Relaxed structures: SrSi2

In SrSi2, every Sr atom was replaced by Ca or Ba. Each began in the structure of SrSi2, and the atoms and the lattice relaxed within its symmetry.

SrSi2 (P4332), relaxed in LDA (GPAW):
{"group": "P4_332", "cell": {"a": 6.439}, "sites": [["Si", "8c", 0.0768, 0.5768, 0.9232], ["Sr", "4a", 0.125, 0.125, 0.125]]}

CaSi2 (P4332), held on the lattice of SrSi2, relaxed in r2SCAN (VASP):
{"group": "P4_332", "cell": {"a": 6.54}, "sites": [["Ca", "4a", 0.125, 0.125, 0.125], ["Si", "8c", 0.0746, 0.5746, 0.9254]]}

CaSi2 (P4332), held on the lattice of SrSi2, relaxed in PBEsol (VASP):
{"group": "P4_332", "cell": {"a": 6.493}, "sites": [["Ca", "4a", 0.125, 0.125, 0.125], ["Si", "8c", 0.073, 0.573, 0.927]]}
